Relaxed structures: LiLaIn6

A uniaxial stress strained LiLaIn6 along [110]. Positive strain is tensile. The atoms and the rest of the lattice relaxed, so that the only stress is the imposed one.

LiLaIn6 (P4/mmm), +1% uniaxial strain along [110], relaxed in PBEsol (doubtful: the k-mesh, or the interpolation on it, may be too coarse):
{"group": "Cmmm", "cell": {"a": 6.541, "b": 6.638, "c": 8.942}, "sites": [["In", "2b", 0, 0.5, 0], ["In", "2c", 0, 0.5, 0.5], ["In", "8m", 0.25, 0.25, 0.2312], ["La", "2d", 0, 0, 0.5], ["Li", "2a", 0, 0, 0]]}

LiLaIn6 (P4/mmm), +2% uniaxial strain along [110], relaxed in PBEsol (doubtful: the k-mesh, or the interpolation on it, may be too coarse):
{"group": "Cmmm", "cell": {"a": 6.518, "b": 6.704, "c": 8.915}, "sites": [["In", "2b", 0, 0.5, 0], ["In", "2c", 0, 0.5, 0.5], ["In", "8m", 0.25, 0.25, 0.2311], ["La", "2d", 0, 0, 0.5], ["Li", "2a", 0, 0, 0]]}

LiLaIn6 (P4/mmm), +3% uniaxial strain along [110], relaxed in PBEsol (doubtful: the k-mesh, or the interpolation on it, may be too coarse):
{"group": "Cmmm", "cell": {"a": 6.51, "b": 6.77, "c": 8.876}, "sites": [["In", "2b", 0, 0.5, 0], ["In", "2c", 0, 0.5, 0.5], ["In", "8m", 0.25, 0.25, 0.2309], ["La", "2d", 0, 0, 0.5], ["Li", "2a", 0, 0, 0]]}

LiLaIn6 (P4/mmm), +3% uniaxial strain along [110], other dimensions held, relaxed in PBEsol (doubtful: the k-mesh, or the interpolation on it, may be too coarse):
{"group": "Cmmm", "cell": {"a": 6.573, "b": 6.77, "c": 8.969}, "sites": [["In", "2b", 0, 0.5, 0], ["In", "2c", 0, 0.5, 0.5], ["In", "8m", 0.25, 0.25, 0.2316], ["La", "2d", 0, 0, 0.5], ["Li", "2a", 0, 0, 0]]}
